Hexagonal RbK2Bi from first principles

The starting structure is a calculated one from the Open Quantum Materials Database.

Method
Structure relaxed by r2SCAN in our DFT code. Also run on that structure: the hybrid HISS+SOC (our DFT code). Relaxed separately: PBEsol (our DFT code) and the machine-learned potential PET-MAD-S 1.6.

Computing times, on virtual CPUs of a shared AMD EPYC server
Method | k-points | One run
r2SCAN (our DFT code) | 5×5×2 | 42 s on 1 CPU
r2SCAN (GPAW) | 5×5×2 | not given
PBEsol (our DFT code) | 5×5×2 | 28 s on 1 CPU
r2SCAN+D4 (our DFT code) | 5×5×2 | 20 s on 1 CPU
HSE06 (VASP) | 3×3×1 | not given
HISS+SOC (our DFT code) | 3×3×1 | 2.3 min on 2 CPUs
HSE06 (our DFT code) | 3×3×1 | 40 s on 1 CPU
PET-MAD-S 1.6 | n/a | under 1 s on 1 CPU
One run is the wall time to compute the 8-atom cell from scratch, at fixed geometry with those k-points, plus any analysis of its bands, orbitals and charges, which differs between methods.

HISS is a doubly range-separated hybrid on PBE, with exact exchange only at middle range.

Structure
The crystal is hexagonal (P-6m2). Its primitive cell in POSCAR format:
RbK2Bi
1.0
3.1154 -5.396 0
3.1154 5.396 0
0 0 11.2594
K Rb Bi
4 2 2
Direct
0.6667 0.3333 0
0.6667 0.3333 0.5
0.3333 0.6667 0.1675
0.3333 0.6667 0.8325
0 0 0.3336
0 0 0.6664
0 0 0
0.3333 0.6667 0.5

Properties
Property | Method and value
Band gap (eV) | r2SCAN gives 0.32, PBEsol gives 0.00, HISS+SOC gives 0.11
Formation energy (eV/atom) | r2SCAN gives −0.502, PBEsol gives −0.374, PET-MAD-S 1.6 gives −0.521
Volume per atom (Å³) | r2SCAN gives 47.32, PBEsol gives 46.02, PET-MAD-S 1.6 gives 47.29
Bulk modulus (GPa) | PBEsol gives 11, PET-MAD-S 1.6 gives 11
Harmonic-mean electron mass (m_e) | r2SCAN gives 0.103
Shear modulus (GPa) | PBEsol gives 6, PET-MAD-S 1.6 gives 7
Debye temperature from elasticity (K) | PBEsol gives 121, PET-MAD-S 1.6 gives 132
Highest TO phonon at Γ (cm⁻¹) | PBEsol gives 119, PET-MAD-S 1.6 gives 119

In r2SCAN the gap is indirect; the valence edge is mainly Bi p.

Stability
At 0 K, PBEsol finds no imaginary vibration at the zone centre.